Monoclinic HgZn5Te6 from first principles

The starting structure is that of ZnTe (F-43m), with 1/6 of the Zn replaced by Hg in one ordered arrangement.

How was it computed?
We optimised the atoms and lattice with plane-wave r2SCAN in VASP, keeping the symmetry. We then ran the hybrid HSE06@PBE (GPAW) on the result. For comparison we relaxed it with PBEsol (GPAW).

Computing times, on virtual CPUs of a shared Intel Xeon server
Method | k-points | One run
r2SCAN (VASP) | 4×4×3 | not given
r2SCAN (GPAW) | 4×4×3 | 13 min on 8 CPUs
PBEsol (GPAW) | 4×4×3 | 2.9 min on 6 CPUs
HSE06@PBE (GPAW) | 2×2×2 | 2.2 min on 4 CPUs
One run is the wall time to compute the 12-atom cell from scratch, at fixed geometry with those k-points, plus any analysis of its bands, orbitals and charges, which differs between methods.

Spin-orbit coupling is left out of the properties listed below, though the crystal holds Hg and Te.

What does the calculation predict?
Property | Method and value
Band gap (eV) | r2SCAN gives 1.30, HSE06@PBE gives 1.64, PBEsol gives 0.87
Formation energy (eV/atom) | r2SCAN gives −0.500, PBEsol gives −0.359
Volume per atom (Å³) | r2SCAN gives 29.60, PBEsol gives 28.74
Bulk modulus (GPa) | PBEsol gives 50
Harmonic-mean electron mass (m_e) | r2SCAN gives 0.093, PBEsol gives 0.066

In r2SCAN the gap is direct; the valence edge is mainly Te p; the conduction edge is mainly Te s and Zn s.

What is known of its stability?
At 0 K, PBEsol finds no imaginary vibration at the zone centre.

Where are the atoms?
The crystal is monoclinic (Cm). Its primitive cell in POSCAR format:
HgZn5Te6
1.0
3.7876 -6.562 0.0009
3.7876 6.562 0.0009
-2.5234 0 7.144
Zn Te Hg
5 6 1
Direct
0.0833 0.0833 0.2511
0.7538 0.4151 0.2503
0.4151 0.7538 0.2503
0.2488 0.9169 0.749
0.9169 0.2488 0.749
0.7927 0.1242 0.3768
0.4541 0.4541 0.3557
0.2754 0.6277 0.88
0.1242 0.7927 0.3768
0.9759 0.9759 0.8811
0.6277 0.2754 0.88
0.5822 0.5822 0.7498